Computed properties of TaV3Ir2Co4 (Pmn21)

This crystal was modelled from Ta2IrCo2 (P4/mbm) by replacing 75% of the Ta by V in an ordered pattern, then rearranging the V and Ta atoms into a pattern of space group Pmn21.

The geometry is from r2SCAN (VASP, 500 eV cutoff) under symmetry constraints. Single-point runs followed with BEEF-vdW (VASP). Values from PBEsol (VASP) and the machine-learned potential SevenNet-0 follow a separate relaxation.

Computing times, on virtual CPUs of a shared Intel Xeon server
Method | k-points | One run
r2SCAN (VASP) | 6×5×5 | 4.2 min on 16 CPUs
PBEsol (VASP) | 6×5×5 | 3.6 min on 8 CPUs
BEEF-vdW (VASP) | 6×5×5 | 5.8 min on 4 CPUs
SevenNet-0 | n/a | under 1 s on 1 CPU
One run is the wall time to compute the 20-atom cell from scratch, at fixed geometry with those k-points, plus any analysis of its bands, orbitals and charges, which differs between methods.

The properties listed below are for a state with no moment on Co. BEEF-vdW is a GGA with nonlocal correlation for dispersion forces, fitted with surface chemistry in mind. The density of states is a broadened average over interpolated bands, and can be 20% or more from the value at the Fermi level itself.

{"space_group": "Pmn21 (No. 31)", "abc_angstrom": [5.831, 6.543, 6.561], "angles": [90, 90, 90], "sites": [["Co", "4b", 0.2932, 0.116, 0.8646], ["Co", "4b", 0.2841, 0.3647, 0.1152], ["V", "2a", 0, 0.9519, 0.698], ["V", "2a", 0, 0.0863, 0.1451], ["V", "2a", 0, 0.5429, 0.2906], ["Ta", "2a", 0, 0.4053, 0.8289], ["Ir", "4b", 0.2507, 0.2504, 0.4926]]}

At 0 K, SevenNet-0 finds a vibration that is very soft or unstable.

Property | Method and value
Formation energy (eV/atom) | r2SCAN gives −0.224, PBEsol gives −0.305, SevenNet-0 gives −0.279
Volume per atom (Å³) | r2SCAN gives 12.52, PBEsol gives 12.33, SevenNet-0 gives 12.91
Density of states within 0.4 eV of E_F (states/eV per atom) | r2SCAN gives 0.90, PBEsol gives 0.97, BEEF-vdW gives 0.99

It has no band gap in r2SCAN, and the states at the Fermi level are mainly Co d and V d.